Relaxed structures: BeHg2Zn

Films of BeHg2Zn with (001) faces were cut to different thicknesses. Each has the bulk's composition, and bare surfaces. Indices refer to the conventional cell of the ordered crystal (P21). The in-plane lattice was held at the bulk's, and all atoms relaxed.

The (001) surface of BeHg2Zn (P21), 6.3 Å film, relaxed in PBEsol (Quantum ESPRESSO):
8
Lattice="4.7001 0 0 0 4.8063 0 0 0 17.9019" pbc="T T F"
Hg 0.922 3.913 6.675
Hg 2.662 1.505 6.92
Be 3.294 3.906 7.093
Zn 4.182 2.692 8.924
Zn 4.087 0.289 8.978
Be 0.275 1.503 10.809
Hg 0.907 3.908 10.982
Hg 2.647 1.51 11.227

The (001) surface of BeHg2Zn (P21), 12.6 Å film, relaxed in PBEsol (Quantum ESPRESSO):
16
Lattice="4.7001 0 0 0 4.8063 0 0 0 24.1769" pbc="T T F"
Hg 1.196 1.502 6.03
Hg 3.555 3.899 6.1
Be 1.205 3.906 6.547
Zn 1.267 0.273 8.593
Zn 1.152 2.735 8.595
Hg 3.561 1.501 9.701
Be 1.211 1.502 10.561
Hg 1.216 3.906 11.171
Hg 1.222 1.502 13.006
Be 1.227 3.906 13.616
Hg 3.577 3.905 14.476
Zn 1.285 0.331 15.582
Zn 1.17 2.676 15.584
Be 1.233 1.503 17.63
Hg 3.583 1.496 18.077
Hg 1.241 3.906 18.147

The (001) surface of BeHg2Zn (P21), 18.8 Å film, relaxed in PBEsol (Quantum ESPRESSO):
24
Lattice="4.7001 0 0 0 4.8063 0 0 0 30.4519" pbc="T T F"
Hg 2.977 1.48 5.725
Hg 0.63 3.473 5.92
Be 2.979 3.945 6.19
Zn 2.995 0.335 8.24
Zn 2.992 2.792 8.26
Hg 0.644 1.555 9.332
Be 2.995 1.549 10.235
Hg 2.992 3.95 10.822
Hg 3.019 1.537 12.67
Be 3.018 3.935 13.241
Hg 0.665 3.952 13.921
Zn 3.233 0.334 15.223
Zn 2.773 2.737 15.229
Hg 0.642 1.549 16.531
Be 2.989 1.532 17.211
Hg 2.988 3.94 17.782
Hg 3.015 1.547 19.63
Be 3.012 3.952 20.217
Hg 0.663 3.958 21.12
Zn 3.014 0.389 22.192
Zn 3.012 2.738 22.212
Be 3.028 1.542 24.262
Hg 0.677 1.07 24.532
Hg 3.03 3.883 24.727
